Crystal record: Ni4AgSn (C2/m)

This crystal was modelled from Ni4CuSn (C2/m) by replacing Cu by Ag.

Method
PBEsol: plane-wave DFT (VASP), gave the structure
SevenNet-0: machine-learned potential, relaxed for itself

Computing times, on virtual CPUs of a shared Intel Xeon server
Method | k-points | One run
PBEsol (VASP) | 12×12×8 | 1.9 min on 4 CPUs
r2SCAN (VASP) | 12×12×8 | 5.7 min on 6 CPUs
v2-sregTM (VASP) | 12×12×8 | 5.2 min on 6 CPUs
SevenNet-0 | n/a | under 1 s on 1 CPU
One run is the wall time to compute the 6-atom cell from scratch, at fixed geometry with those k-points, plus any analysis of its bands, orbitals and charges, which differs between methods.

The properties listed below are for a state with no moment on Ni. The density of states is a broadened average over interpolated bands, and can be 20% or more from the value at the Fermi level itself. A review of the runs doubts the density of states, as the average over energy may be far from the value at the Fermi level itself, and can even change the other way.

Structure
The crystal is monoclinic (C2/m). Its primitive cell in POSCAR format:
Ni4AgSn
1.0
4.1848 -1.7855 -0.0033
4.1848 1.7855 -0.0033
-1.7028 0 5.1466
Ni Ag Sn
4 1 1
Direct
0.3263 0.3263 0.1628
0.6737 0.6737 0.8372
0.3272 0.3272 0.6655
0.6728 0.6728 0.3345
0 0 0
0 0 0.5

Properties
Formation energy (eV/atom): PBEsol gives −0.002, SevenNet-0 gives 0.019
Volume per atom (Å³): PBEsol gives 12.81, SevenNet-0 gives 13.56
Bulk modulus (GPa): SevenNet-0 gives 137
Density of states at E_F (states/eV per atom): PBEsol gives 0.91

It has no band gap in PBEsol, and the states at the Fermi level are mainly Ni d.

Stability
At 0 K, SevenNet-0 finds no imaginary vibration in a supercell of 48 atoms.